Relaxed structures: PbFCl

In PbFCl, one Cl atom in 8 was replaced by S, Se or I. All runs used one cell of 24 atoms, in which the atoms and the lattice relaxed.

S substituting for Cl in PbFCl (P4/nmm), 1 in 8, spin-polarized, relaxed in r2SCAN (VASP):
{"group": "I4mm", "cell": {"a": 8.217, "c": 14.54}, "sites": [["Cl", "2a", 0, 0, 0.8243], ["Cl", "4b", 0, 0.5, 0.3258], ["Cl", "8c", 0.2488, 0.2488, 0.177], ["F", "8d", 0, 0.2483, 0.5009], ["F", "8d", 0, 0.25, 0.0006], ["Pb", "2a", 0, 0, 0.0935], ["Pb", "2a", 0, 0, 0.6054], ["Pb", "4b", 0, 0.5, 0.1006], ["Pb", "8c", 0.2479, 0.2479, 0.3943], ["S", "2a", 0, 0, 0.3328]]}

S substituting for Cl in PbFCl (P4/nmm), 1 in 8, spin-polarized, relaxed in PBEsol (Quantum ESPRESSO):
{"group": "I4mm", "cell": {"a": 8.118, "c": 14.369}, "sites": [["Cl", "2a", 0, 0, 0.8235], ["Cl", "4b", 0, 0.5, 0.3243], ["Cl", "8c", 0.2493, 0.2493, 0.1785], ["F", "8d", 0, 0.2485, 0.5012], ["F", "8d", 0, 0.2496, 0.001], ["Pb", "2a", 0, 0, 0.0965], ["Pb", "2a", 0, 0, 0.6072], ["Pb", "4b", 0, 0.5, 0.1017], ["Pb", "8c", 0.2467, 0.2467, 0.3928], ["S", "2a", 0, 0, 0.3271]]}

Se substituting for Cl in PbFCl (P4/nmm), 1 in 8, spin-polarized, relaxed in r2SCAN (VASP):
{"group": "I4mm", "cell": {"a": 8.243, "c": 14.563}, "sites": [["Cl", "2a", 0, 0, 0.8241], ["Cl", "4b", 0, 0.5, 0.3262], ["Cl", "8c", 0.2497, 0.2497, 0.6764], ["F", "8d", 0, 0.2491, 0.0017], ["F", "8d", 0, 0.2492, 0.5006], ["Pb", "2a", 0, 0, 0.0941], ["Pb", "2a", 0, 0, 0.6052], ["Pb", "4b", 0, 0.5, 0.1008], ["Pb", "8c", 0.2496, 0.2496, 0.3951], ["Se", "2a", 0, 0, 0.3277]]}

Se substituting for Cl in PbFCl (P4/nmm), 1 in 8, spin-polarized, relaxed in PBEsol (Quantum ESPRESSO):
{"group": "I4mm", "cell": {"a": 8.148, "c": 14.398}, "sites": [["Cl", "2a", 0, 0, 0.8233], ["Cl", "4b", 0, 0.5, 0.325], ["Cl", "8c", 0.2489, 0.2489, 0.6779], ["F", "8d", 0, 0.2489, 0.0021], ["F", "8d", 0, 0.2495, 0.5007], ["Pb", "2a", 0, 0, 0.096], ["Pb", "2a", 0, 0, 0.6065], ["Pb", "4b", 0, 0.5, 0.1021], ["Pb", "8c", 0.2486, 0.2486, 0.3937], ["Se", "2a", 0, 0, 0.3224]]}

I substituting for Cl in PbFCl (P4/nmm), 1 in 8, relaxed in r2SCAN (VASP):
{"group": "I4mm", "cell": {"a": 8.247, "c": 14.978}, "sites": [["Cl", "2a", 0, 0, 0.8277], ["Cl", "4b", 0, 0.5, 0.3269], ["Cl", "8c", 0.2457, 0.2457, 0.6706], ["F", "8d", 0, 0.2513, 0.0021], ["F", "8d", 0, 0.2527, 0.4996], ["I", "2a", 0, 0, 0.3146], ["Pb", "2a", 0, 0, 0.0962], ["Pb", "2a", 0, 0, 0.5997], ["Pb", "4b", 0, 0.5, 0.1035], ["Pb", "8c", 0.2458, 0.2458, 0.9029]]}

I substituting for Cl in PbFCl (P4/nmm), 1 in 8, relaxed in PBEsol (Quantum ESPRESSO):
{"group": "I4mm", "cell": {"a": 8.165, "c": 14.758}, "sites": [["Cl", "2a", 0, 0, 0.8253], ["Cl", "4b", 0, 0.5, 0.3251], ["Cl", "8c", 0.2463, 0.2463, 0.6732], ["F", "8d", 0, 0.2519, 0.0019], ["F", "8d", 0, 0.2524, 0.4998], ["I", "2a", 0, 0, 0.3141], ["Pb", "2a", 0, 0, 0.0966], ["Pb", "2a", 0, 0, 0.6008], ["Pb", "4b", 0, 0.5, 0.1053], ["Pb", "8c", 0.2457, 0.2457, 0.9008]]}
